Relaxed structures: HfSn2S5Se

Sheets with different numbers of (001) layers were taken from layered HfSn2S5Se, stacked as in the bulk. Indices refer to the conventional cell of the ordered crystal (Cm). Each sheet stands free in vacuum, and its atoms and in-plane lattice relaxed.

HfSn2S5Se (Cm), relaxed in PBE+D3(BJ) (VASP):
{"group": "Cm", "cell": {"a": 19.128, "b": 3.666, "c": 5.879, "beta": 91.1}, "sites": [["Hf", "2a", 0.3338, 0, 0.0241], ["S", "2a", 0.0567, 0.5, 0.247], ["S", "2a", 0.1092, 0, 0.7433], ["S", "2a", 0.2215, 0, 0.2498], ["S", "2a", 0.3892, 0.5, 0.2598], ["S", "2a", 0.4409, 0, 0.7583], ["Se", "2a", 0.2809, 0.5, 0.7308], ["Sn", "2a", 0.0006, 0, 0.9961], ["Sn", "2a", 0.1672, 0.5, 0.9909]]}

A sheet of HfSn2S5Se (Cm), 2 layers, relaxed in PBE+D3(BJ) (VASP):
18
Lattice="9.7373 -0.0003 0 -0.6903 3.6013 0 0 0 21.9901" pbc="T T F"
Se 4.961 2.818 6.477
S 2.076 0.398 6.554
S 8.301 1.591 6.648
Sn 0.009 0.002 8.044
Sn 2.797 2.403 8.008
Hf 6.258 1.2 8.218
S 4.127 0.791 9.54
S 0.693 2 9.519
S 6.932 3.196 9.597
Se 4.854 2.797 12.403
S 1.974 0.378 12.462
S 8.191 1.57 12.553
Sn 2.688 2.382 13.922
Sn 8.949 3.582 13.942
Hf 6.157 1.18 14.138
S 0.586 1.979 15.42
S 4.021 0.771 15.458
S 6.836 3.177 15.513
